Computed properties of Hg2FI (I4mm)

Hg2FI was modelled from Hg2ClI (I4mm; itself made from HgI by substitution) by replacing Cl by F.

r2SCAN: meta-GGA DFT (VASP), gave the structure
HSE06@PBE: hybrid DFT (GPAW), at the r2SCAN geometry
PBEsol: plane-wave DFT (VASP), relaxed for itself
SevenNet-0: machine-learned potential, relaxed for itself

Computing times, on virtual CPUs of a shared AMD EPYC server
Method | k-points | One run
r2SCAN (VASP) | 6×6×6 | not given
r2SCAN (GPAW) | 6×6×6 | 3.5 min on 6 CPUs
PBEsol (VASP) | 6×6×6 | not given
GLLB-SC (GPAW) | 6×6×6 | 80 s on 2 CPUs
HSE06@PBE (GPAW) | 4×4×4 | 3.1 min on 2 CPUs
SevenNet-0 | n/a | under 1 s on 1 CPU
One run is the wall time to compute the 4-atom cell from scratch, at fixed geometry with those k-points, plus any analysis of its bands, orbitals and charges, which differs between methods.

A machine-learned potential finds that this structure, once disturbed, distorts and gains at least 18 meV per atom. Spin-orbit coupling is left out of the properties listed below, though the crystal holds Hg and I. The formation energy's elemental references include the I2 molecule.

Band gap (eV): r2SCAN gives 2.23, HSE06@PBE gives 2.71, PBEsol gives 1.78
Formation energy (eV/atom): r2SCAN gives −0.789, PBEsol gives −0.713, SevenNet-0 gives −0.736
Volume per atom (Å³): r2SCAN gives 30.64, PBEsol gives 29.02, SevenNet-0 gives 31.53
Harmonic-mean electron mass (m_e): r2SCAN gives 0.700, PBEsol gives 0.687
Harmonic-mean hole mass (m_e): r2SCAN gives 0.72, PBEsol gives 0.66
Long-wavelength refractive index: PBEsol gives 2.45
Highest TO phonon at Γ (cm⁻¹): PBEsol gives 392, SevenNet-0 gives 374

In r2SCAN the gap is indirect; the valence edge is mainly I p and Hg s.

At 0 K, PBEsol finds it unstable, with imaginary vibration at the zone centre (down to 39i cm⁻¹).

The crystal is tetragonal (I4mm). Its primitive cell in fractional coordinates:
a, b, c = 4.747, 4.747, 6.392 Å; α, β, γ = 111.8°, 68.2°, 90°
F 0.3257 0.6743 0.3485
I 0.6468 0.3532 0.7064
Hg 0.8951 0.1049 0.2097
Hg 0.1324 0.8676 0.7353